Monoclinic NaBO2 from first principles

NaBO2 was derived from AgBO2 (C2/c) by replacing Ag by Na.

HSE06+D3: hybrid DFT (VASP), gave the structure
r2SCAN+D3(BJ): meta-GGA DFT (our DFT code), relaxed for itself
RPA@r2SCAN: random-phase approximation (VASP), at the HSE06+D3 geometry

Computing times, on virtual CPUs of a shared AMD EPYC server
Method | k-points | One run
HSE06+D3 (VASP) | 3×3×4 | not given
r2SCAN+D3(BJ) (our DFT code) | 5×5×7 | 38 s on 1 CPU
r2SCAN+rVV10 (VASP) | 5×5×7 | not given
MGGAC (VASP) | 5×5×7 | not given
PBEsol0 (VASP) | 3×3×4 | not given
RPA@r2SCAN (VASP) | n/a | not given
HSE06+BSE (VASP) | 5×5×7 | not given
One run is the wall time to compute the 8-atom cell from scratch, at fixed geometry with those k-points, plus any analysis of its bands, orbitals and charges, which differs between methods. Semilocal runs correct the energies, forces and stresses of HSE06+D3 (VASP) for a coarse k-mesh, and a single run's time leaves them out. The time of a method with +BSE in its name includes its semilocal bands and screening, but not the run whose gap it borrows. The RPA's time for a cell covers about twenty starts of its program, on the primitive cell and several k-meshes, which count as one run.

The cell's proportions changed by 60% as it relaxed. The RPA's numerical error is about 5 meV per atom in a crystal with a clear gap and 15 in one without, or at times three times that, so it doesn't resolve smaller differences. HSE06+D3 (VASP): In tests on layered crystals, this functional mostly had a layer's own lattice within 1%, but put the layers 2 to 3% too far apart. The HSE06+D3 k-mesh is coarse, which can put its gap about 0.05 eV off.

The crystal is monoclinic (C2/c). Its primitive cell in JSON:
{"lattice_angstrom": [[3.4106, -4.0861, -0.5137], [3.4106, 4.0861, -0.5137], [-2.1518, 0.0, 3.3541]], "species": ["B", "B", "O", "O", "O", "O", "Na", "Na"], "fractional": [[0.4949, 0.5051, 0.25], [0.5051, 0.4949, 0.75], [0.7437, 0.5585, 0.668], [0.2563, 0.4415, 0.332], [0.4415, 0.2563, 0.832], [0.5585, 0.7437, 0.168], [0.8428, 0.1572, 0.25], [0.1572, 0.8428, 0.75]]}

Method | Band gap (eV) | Formation energy (eV/atom) | Volume per atom (Å³) | Harmonic-mean electron mass (m_e)
HSE06+D3 | 6.79 | n/a | 10.56 | n/a
r2SCAN+D3(BJ) | 5.97 | −2.364 | 10.15 | 0.564
RPA@r2SCAN | n/a | −2.397 | n/a | n/a

In HSE06+D3 the gap is nearly direct; the valence edge is mainly O p; the conduction edge is mainly Na s and O s. Excitons were added by the Bethe-Salpeter equation (HSE06+BSE, in VASP), on r2SCAN bands moved rigidly to the gap of HSE06+D3. In tests, such excitons' binding energies lay 10 to 90% above those of published calculations. The ions are held still. In a polar crystal their screening weakens the real binding, at times severalfold if it is well under 1 eV. The equation's k-mesh and limited bands can put its refractive index 5% off, or 10% near the absorption edge. HSE06's gap is often 1 to 3 eV too narrow in a wide-gap crystal, and about 1 eV in a thin film, which puts the excitons too low by as much, and an index up to 15% too high. In HSE06+BSE, the lowest direct exciton's binding energy is 1.36 eV and the mean refractive index at 589 nm is 1.60. The binding energy counts from the smallest direct gap, and that exciton is dark or weak. The cohesive energies that follow leave out zero-point motion and spin-orbit coupling. Auxiliary-field quantum Monte Carlo (AFQMC, in our DFT code with VASP) gives a cohesive energy of 5.54 ± 0.08 eV/atom at the HSE06+D3 geometry, while PBEsol gives 5.87, r2SCAN gives 5.51, Hartree-Fock gives 3.92 and the RPA on Hartree-Fock's orbitals gives 5.25.

At 0 K, HSE06+D3 finds no imaginary vibration at the zone centre, though the machine-learned potential MACE-MPA-0+D3(BJ) finds a vibration that is very soft or unstable.